Computed properties of W8Al3B (P422)

W8Al3B was derived from W2B (I4/mcm) by replacing 75% of the B by Al in an ordered pattern.

We optimised the atoms and lattice with plane-wave r2SCAN in our DFT code, keeping the symmetry. For comparison we relaxed it with the hybrid HSE06 (our DFT code), PBEsol (our DFT code) and the machine-learned potential PET-OMat-S.

Computing times, on virtual CPUs of a shared AMD EPYC server
Method | k-points | One run
r2SCAN (our DFT code) | 7×6×6 | 80 s on 1 CPU
PBEsol (our DFT code) | 7×6×6 | 37 s on 1 CPU
LAK (VASP) | 7×6×6 | not given
HSE06 (our DFT code) | 7×6×6 | 61 s on 8 CPUs
PET-OMat-S | n/a | under 1 s on 1 CPU
One run is the wall time to compute the 12-atom cell from scratch, at fixed geometry with those k-points, plus any analysis of its bands, orbitals and charges, which differs between methods.

HSE06 tends to make a metal's bands too wide and its moments too large, so a GGA is often nearer to measurement. The density of states is a broadened average over interpolated bands, and can be 20% or more from the value at the Fermi level itself.

The crystal is tetragonal (P422). Its primitive cell in POSCAR format:
W8Al3B
1.0
0 0 4.8946
-5.962 0 0
0 -5.962 0
Al B W
3 1 8
Direct
0.25 0 0
0.75 0.5 0.5
0.75 0 0
0.25 0.5 0.5
0.0125 0.832 0.3504
0.4875 0.3504 0.832
0.4875 0.6496 0.168
0.0125 0.168 0.6496
0.0125 0.6496 0.832
0.4875 0.168 0.3504
0.4875 0.832 0.6496
0.0125 0.3504 0.168

At 0 K, r2SCAN finds no imaginary vibration at the zone centre. In r2SCAN it is unstable against its elements.

Property | r2SCAN | HSE06 | PBEsol | PET-OMat-S
Formation energy (eV/atom) | 0.108 | 0.137 | 0.118 | 0.097
Volume per atom (Å³) | 14.50 | 14.40 | 14.35 | 14.76
Bulk modulus (GPa) | n/a | 273 | 261 | 235
Density of states within 0.4 eV of E_F (states/eV per atom) | 0.59 | 0.45 | 0.65 | n/a
Shear modulus (GPa) | n/a | 133 | 120 | 107
Debye temperature from elasticity (K) | n/a | 406 | 386 | 366

It has no band gap in r2SCAN, and the states at the Fermi level are mainly W d. It has none in HSE06 either.